Relaxed structures: Fe5Co3Pd2

Films of Fe5Co3Pd2 were cut with (110) or (101) faces. Each has the bulk's composition, and bare surfaces. Indices refer to the conventional cell of the ordered crystal (P4/mmm). The in-plane lattice was held at the bulk's, and all atoms relaxed.

The (110) surface of Fe5Co3Pd2 (P4/mmm), 7.7 Å film, spin-polarized, relaxed in PBEsol:
40
Lattice="15.9719 0 0 0 3.864 0 0 0 18.797" pbc="T T F"
Fe 6.562 1.932 6.39
Fe 9.41 1.932 6.39
Co 7.986 0 6.523
Pd 1.894 0 6.568
Co 5.129 0 6.574
Co 10.843 0 6.574
Pd 14.077 0 6.568
Fe 3.732 1.932 6.639
Fe 12.24 1.932 6.639
Fe 0 1.932 6.708
Fe 0 0 8.387
Fe 6.582 0 8.391
Fe 9.389 0 8.391
Co 5.216 1.932 8.429
Co 7.986 1.932 8.389
Co 10.756 1.932 8.429
Fe 3.672 0 8.473
Fe 12.3 0 8.473
Pd 1.828 1.932 8.453
Pd 14.144 1.932 8.453
Pd 1.828 0 10.344
Pd 14.144 0 10.344
Fe 3.672 1.932 10.324
Fe 12.3 1.932 10.324
Co 5.216 0 10.368
Co 7.986 0 10.408
Co 10.756 0 10.368
Fe 0 1.932 10.41
Fe 6.582 1.932 10.406
Fe 9.389 1.932 10.406
Fe 0 0 12.089
Fe 3.732 0 12.158
Fe 12.24 0 12.158
Pd 1.894 1.932 12.229
Co 5.129 1.932 12.223
Co 10.843 1.932 12.223
Pd 14.077 1.932 12.229
Co 7.986 1.932 12.274
Fe 6.562 0 12.407
Fe 9.41 0 12.407

The (110) surface of Fe5Co3Pd2 (P4/mmm), 7.7 Å film, spin-polarized, relaxed in r2SCAN:
40
Lattice="15.8422 0 0 0 3.9548 0 0 0 18.797" pbc="T T F"
Fe 3.679 1.977 6.358
Fe 6.485 1.977 6.397
Fe 9.357 1.977 6.397
Fe 12.163 1.977 6.358
Pd 1.825 0 6.528
Co 5.056 0 6.495
Co 7.921 0 6.485
Co 10.786 0 6.495
Pd 14.017 0 6.528
Fe 0 1.977 6.753
Fe 3.629 0 8.334
Fe 12.213 0 8.334
Fe 6.491 0 8.389
Fe 9.351 0 8.389
Pd 1.948 1.977 8.427
Co 5.031 1.977 8.403
Co 7.921 1.977 8.398
Co 10.811 1.977 8.403
Pd 13.894 1.977 8.427
Fe 0 0 8.465
Fe 0 1.977 10.332
Pd 1.948 0 10.37
Co 5.031 0 10.394
Co 7.921 0 10.4
Co 10.811 0 10.394
Pd 13.894 0 10.37
Fe 6.491 1.977 10.408
Fe 9.351 1.977 10.408
Fe 3.629 1.977 10.463
Fe 12.213 1.977 10.463
Fe 0 0 12.044
Pd 1.825 1.977 12.269
Co 5.056 1.977 12.302
Co 7.921 1.977 12.312
Co 10.786 1.977 12.302
Pd 14.017 1.977 12.269
Fe 3.679 0 12.439
Fe 6.485 0 12.4
Fe 9.357 0 12.4
Fe 12.163 0 12.439
